Ba4Zr3TaO12 (Im-3m)

Ba4Zr3TaO12 was derived from BaTiO3 (Pm-3m) by replacing Ti by Zr, then replacing 25% of the Zr by Pb in an ordered pattern, then replacing Pb by Ta.

VASP relaxed the cell in LDA, with PBE PAW potentials (O, Zr_sv, Ba_sv, Ta_pv), a 520 eV cutoff, Gaussian smearing of 0.1 eV. A copy was also relaxed with the machine-learned potential MACE-MPA-0.

Computing times, on virtual CPUs of a shared server
Method | k-points | One run
LDA (VASP) | 5×5×5 | 2.8 min on 2 CPUs
r2SCAN+rVV10 (VASP) | 5×5×5 | 6 min on 4 CPUs
MACE-MPA-0 | n/a | 1 s on 1 CPU
One run is the wall time to compute the 20-atom cell from scratch, at fixed geometry with those k-points, plus any analysis of its bands, orbitals and charges, which differs between methods.

The density of states is a broadened average over interpolated bands, and can be 20% or more from the value at the Fermi level itself.

Formation energy (eV/atom): LDA gives −3.597, MACE-MPA-0 gives −3.306
Volume per atom (Å³): LDA gives 14.14, MACE-MPA-0 gives 15.08
Bulk modulus (GPa): MACE-MPA-0 gives 150
Density of states within 0.4 eV of E_F (states/eV per atom): LDA gives 0.14

It has no band gap in LDA, and the states at the Fermi level are mainly Zr d and Ta d.

At 0 K, MACE-MPA-0 finds no imaginary vibration at the zone centre.

The crystal is cubic (Im-3m). Its primitive cell in fractional coordinates:
a, b, c = 7.162, 7.162, 7.162 Å; α, β, γ = 109.47°, 70.53°, 70.53°
O 0.7571 0.2429 0
O 0.75 0.75 0.5
O 0.25 0.25 0.5
O 0.2429 0.7571 0
O 0 0.7571 0.7571
O 0 0.2429 0.2429
O 0.5 0.75 0.25
O 0.5 0.25 0.75
O 0.7571 0 0.2429
O 0.75 0.5 0.75
O 0.2429 0 0.7571
O 0.25 0.5 0.25
Ta 0 0 0
Zr 0 0.5 0.5
Zr 0.5 0 0.5
Zr 0.5 0.5 0
Ba 0.5 0 0
Ba 0.5 0.5 0.5
Ba 0 0 0.5
Ba 0 0.5 0